Relaxed structures: Mg2Zn2S3Se

One point defect at a time was put into Mg2Zn2S3Se: Mg vacancy (next to 4 S); Se-on-S antisite (site 1 of 3); S vacancy (site 3 of 3). The perfect cell has 32 atoms. Its lattice was held, and the atoms relaxed.

Mg2Zn2S3Se (Pm), relaxed in r2SCAN:
{"group": "Pm", "cell": {"a": 6.451, "b": 3.961, "c": 6.867, "beta": 90.13}, "sites": [["Mg", "1a", 0.4973, 0, 0.6638], ["Mg", "1b", 0.9947, 0.5, 0.8267], ["S", "1a", 0.1176, 0, 0.6586], ["S", "1a", 0.631, 0, 0.3261], ["S", "1b", 0.6165, 0.5, 0.8405], ["Se", "1b", 0.1328, 0.5, 0.1759], ["Zn", "1a", 0.9949, 0, 0.3394], ["Zn", "1b", 0.5152, 0.5, 0.169]]}

Mg2Zn2S3Se (Pm), relaxed in PBEsol:
{"group": "Pm", "cell": {"a": 6.419, "b": 3.944, "c": 6.847, "beta": 90.14}, "sites": [["Mg", "1a", 0.4977, 0, 0.663], ["Mg", "1b", 0.9948, 0.5, 0.8273], ["S", "1a", 0.1168, 0, 0.6571], ["S", "1a", 0.6315, 0, 0.3247], ["S", "1b", 0.6153, 0.5, 0.8421], ["Se", "1b", 0.1336, 0.5, 0.1772], ["Zn", "1a", 0.9947, 0, 0.339], ["Zn", "1b", 0.5156, 0.5, 0.1696]]}

A neutral Mg vacancy (next to 4 S) in Mg2Zn2S3Se (Pm), 32-atom cell, spin-polarized, relaxed in r2SCAN:
31
Lattice="-6.4432 0 6.8594 6.4587 0 6.874 -6.4509 7.9218 -0.0073" pbc="T T T"
S -2.456 2.014 1.097
S 0.757 0 2.345
Mg -3.262 4.02 2.296
Zn 0.001 0 4.489
Zn -0.037 3.947 4.526
Zn -6.488 3.975 4.519
S -2.36 0 4.617
S -2.383 3.961 4.627
S 4.117 0 4.722
Se -5.585 1.984 5.625
Zn -3.1 1.968 5.732
Se 0.863 1.977 5.675
Zn 3.34 1.974 5.719
Se -5.588 5.944 5.668
Zn -3.111 5.948 5.712
Zn -9.551 5.954 5.724
S -2.505 1.937 7.946
S -8.956 5.984 7.938
Mg -6.441 1.968 8.05
S -2.449 5.908 7.964
Mg -0.091 1.95 8.074
Mg -6.542 5.972 8.066
Mg 0.01 5.954 8.057
S 0.812 0 9.208
Mg 3.267 0 9.162
Mg -3.254 3.902 9.162
S 0.745 3.942 9.204
S -5.706 3.98 9.197
Zn -0.027 0 11.364
S -2.375 3.96 11.493
Se -5.577 5.938 12.492

A neutral Mg vacancy (next to 4 S) in Mg2Zn2S3Se (Pm), 32-atom cell, spin-polarized, relaxed in PBEsol:
31
Lattice="-6.4106 0 6.8392 6.4271 0 6.8548 -6.4189 7.8874 -0.0078" pbc="T T T"
S -2.44 2.004 1.084
Mg -3.233 4.016 2.277
S 0.834 0 2.362
Zn -0.001 0 4.462
Zn -0.04 3.931 4.514
Zn -6.458 3.957 4.506
S -2.34 0 4.612
S -2.368 3.951 4.622
S 4.067 0 4.651
Se -5.547 1.97 5.601
Se -5.553 5.919 5.65
Zn 3.342 1.939 5.698
Zn -3.069 1.968 5.722
Se 0.866 1.968 5.658
Zn -9.488 5.92 5.715
Zn -3.077 5.948 5.69
S -2.537 1.872 7.934
S -2.431 5.883 7.931
S -8.956 6.015 7.927
Mg -6.393 1.939 8.039
Mg -0.129 1.936 8.05
Mg 0.026 5.948 8.046
Mg -6.547 5.951 8.042
Mg 3.252 0 9.138
Mg -3.225 3.872 9.124
S 0.801 0 9.193
S 0.736 3.918 9.185
S -5.683 3.97 9.177
Zn -0.06 0 11.335
S -2.36 3.936 11.469
Se -5.538 5.917 12.448

A neutral Se-on-S antisite (site 1 of 3) in Mg2Zn2S3Se (Pm), 32-atom cell, relaxed in r2SCAN:
32
Lattice="-6.4432 0 6.8594 6.4587 0 6.874 -6.4509 7.9218 -0.0073" pbc="T T T"
S -2.477 2.004 1.112
S 0.727 0 2.33
Mg -3.249 3.977 2.317
Zn -0.017 0 4.538
Zn -6.482 3.953 4.531
Zn -0.031 3.969 4.538
S -2.366 0 4.621
Se 4.071 0 4.624
S -2.373 3.951 4.624
Se -5.565 1.99 5.658
Zn -3.104 1.979 5.693
Se 0.841 1.99 5.669
Zn 3.295 2.049 5.75
Zn -9.555 5.943 5.685
Se -5.61 5.932 5.662
Zn -3.156 5.873 5.743
S -2.462 1.988 7.946
S -8.913 5.934 7.939
Mg -6.487 1.991 8.04
S -2.469 5.918 7.979
Mg -0.036 5.931 8.048
Mg -0.026 1.978 8.069
Mg -6.477 5.944 8.062
Mg -3.279 0 9.083
S 0.804 0 9.196
Mg 3.245 0 9.171
Mg -3.241 3.945 9.184
S -5.686 3.959 9.209
S 0.765 3.963 9.216
Zn 0.068 0 11.395
S -2.365 3.971 11.49
Se -5.557 5.932 12.524

A neutral Se-on-S antisite (site 1 of 3) in Mg2Zn2S3Se (Pm), 32-atom cell, relaxed in PBEsol:
32
Lattice="-6.4106 0 6.8392 6.4271 0 6.8548 -6.4189 7.8874 -0.0078" pbc="T T T"
S -2.473 1.997 1.099
S 0.713 0 2.333
Mg -3.231 3.961 2.317
Zn -0.017 0 4.528
Zn -6.45 3.935 4.519
Zn -0.031 3.952 4.527
S -2.349 0 4.618
Se 4.054 0 4.618
S -2.357 3.933 4.62
Se -5.531 1.981 5.632
Se 0.841 1.982 5.645
Se -5.578 5.905 5.638
Zn -3.084 1.97 5.672
Zn 3.281 2.042 5.731
Zn -3.138 5.846 5.723
Zn -9.503 5.918 5.665
S -2.456 1.98 7.912
S -8.874 5.907 7.904
S -2.464 5.89 7.946
Mg -6.454 1.983 8.011
Mg -0.024 1.969 8.044
Mg -6.443 5.918 8.036
Mg -0.035 5.904 8.019
Mg -3.264 0 9.058
S 0.8 0 9.179
Mg 3.237 0 9.15
S -5.663 3.941 9.192
Mg -3.223 3.926 9.164
S 0.756 3.946 9.2
Zn 0.07 0 11.363
S -2.349 3.954 11.467
Se -5.522 5.907 12.479

A neutral S vacancy (site 3 of 3) in Mg2Zn2S3Se (Pm), 32-atom cell, relaxed in r2SCAN:
31
Lattice="-6.4432 0 6.8594 6.4587 0 6.874 -6.4509 7.9218 -0.0073" pbc="T T T"
S -2.446 1.96 1.117
Mg -3.239 3.943 2.327
Zn 0.17 0 3.926
S -2.287 0 4.568
Zn -6.452 3.94 4.579
Zn -0.001 3.982 4.586
S 4.056 0 4.66
S -2.367 3.954 4.651
Se -5.606 6.022 5.548
Se 0.845 1.9 5.555
Zn -3.104 1.933 5.678
Zn 3.302 1.999 5.735
Zn -3.149 5.923 5.728
Zn -9.555 5.989 5.67
Se -5.592 1.942 5.753
S -2.528 1.954 7.985
Mg -0.057 1.968 7.99
S -8.979 5.968 7.978
Mg -6.508 5.954 7.983
S -2.438 5.961 7.984
Mg -6.44 1.854 8.225
Mg 0.011 6.068 8.232
Mg -3.293 0 9.242
S 0.722 0 9.211
Mg 3.168 0 9.199
S 0.753 3.948 9.218
S -5.698 3.974 9.21
Mg -3.231 3.978 9.194
Zn -0.033 0 11.421
S -2.359 3.967 11.518
Se -5.584 5.979 12.62

A neutral S vacancy (site 3 of 3) in Mg2Zn2S3Se (Pm), 32-atom cell, relaxed in PBEsol:
31
Lattice="-6.4106 0 6.8392 6.4271 0 6.8548 -6.4189 7.8874 -0.0078" pbc="T T T"
S -2.422 1.949 1.102
Mg -3.217 3.923 2.321
Zn 0.156 0 3.96
S -2.257 0 4.558
S 4.034 0 4.646
Zn -6.416 3.918 4.562
S -2.348 3.937 4.647
Zn 0.003 3.969 4.57
Se 0.849 1.891 5.528
Se -5.57 5.997 5.52
Se -5.558 1.931 5.726
Zn -3.085 1.927 5.658
Zn 3.3 1.986 5.718
Zn -3.119 5.902 5.71
Zn -9.503 5.96 5.65
S -2.414 5.938 7.949
S -8.957 5.952 7.947
S -2.538 1.936 7.954
Mg -0.07 1.96 7.962
Mg -6.489 5.928 7.955
Mg -6.382 1.816 8.214
Mg 0.037 6.072 8.221
Mg -3.352 0 9.226
S 0.714 0 9.187
Mg 3.156 0 9.171
S 0.744 3.932 9.195
S -5.675 3.956 9.187
Mg -3.209 3.965 9.168
Zn -0.037 0 11.382
S -2.339 3.95 11.494
Se -5.55 5.957 12.574
